Crystal record: Ru2Pt2CuAgAl12 (I4mm)

This crystal was derived from RhPtCuAl6 (P4mm; itself made from Al2Cu by substitution) by replacing Rh by Ru, then replacing 50% of the Cu by Ag in an ordered pattern.

Structure relaxed by r2SCAN in the program VASP. Relaxed separately: PBEsol (GPAW) and the machine-learned potential MACE-MPA-0.

Computing times, on virtual CPUs of a shared Intel Xeon server
Method | k-points | One run
r2SCAN (VASP) | 6×6×6 | not given
r2SCAN (GPAW) | 6×6×6 | 13 min on 8 CPUs
PBEsol (GPAW) | 6×6×6 | 3.6 min on 8 CPUs
MACE-MPA-0 | n/a | under 1 s on 1 CPU
PBEsol+DMFT (w2dynamics) | 6×6×6 | not given
One run is the wall time to compute the 18-atom cell from scratch, at fixed geometry with those k-points, plus any analysis of its bands, orbitals and charges, which differs between methods. DMFT's k-points and times are for primitive cells, which can have fewer atoms, and one run covers its bands and all the iterations of its loop.

A machine-learned potential finds that this structure, once disturbed, distorts and gains at least 35 meV per atom. The density of states is a broadened average over interpolated bands, and can be 20% or more from the value at the Fermi level itself.

The crystal is tetragonal (I4mm). Its primitive cell in POSCAR format:
Ru2Pt2CuAgAl12
1.0
-4.2571 4.2571 0
-4.2571 -4.2571 0
4.2571 0 8.5648
Al Ag Cu Ru Pt
12 1 1 2 2
Direct
0.8284 0.8284 0.1594
0.3309 0.3309 0.1594
0.3309 0.8284 0.1594
0.8284 0.3309 0.1594
0.987 0.987 0.4991
0.5121 0.5121 0.4991
0.5121 0.987 0.4991
0.987 0.5121 0.4991
0.1629 0.1629 0.8412
0.6783 0.6783 0.8412
0.6783 0.1629 0.8412
0.1629 0.6783 0.8412
0.3315 0.3315 0.663
0.8404 0.8404 0.6809
0.0063 0.0063 0.0126
0.4907 0.4907 0.9815
0.1725 0.1725 0.3449
0.6592 0.6592 0.3185

At 0 K, MACE-MPA-0 finds it unstable, with imaginary vibration at the zone centre (down to 53i cm⁻¹).

Property | r2SCAN | PBEsol | MACE-MPA-0
Formation energy (eV/atom) | −0.393 | −0.334 | −0.369
Volume per atom (Å³) | 17.25 | 17.21 | 17.53
Density of states within 0.4 eV of E_F (states/eV per atom) | 0.32 | 0.36 | n/a

It has no band gap in r2SCAN. Dynamical mean-field theory (PBEsol+DMFT in w2dynamics; U = 4.7 eV and J = 0.62 eV on Ru d) describes the paramagnet at 600 K. Such results depend on U and J. The paramagnet is a Fermi liquid. It has a mass enhancement of 1.0 and no large unscreened d moment.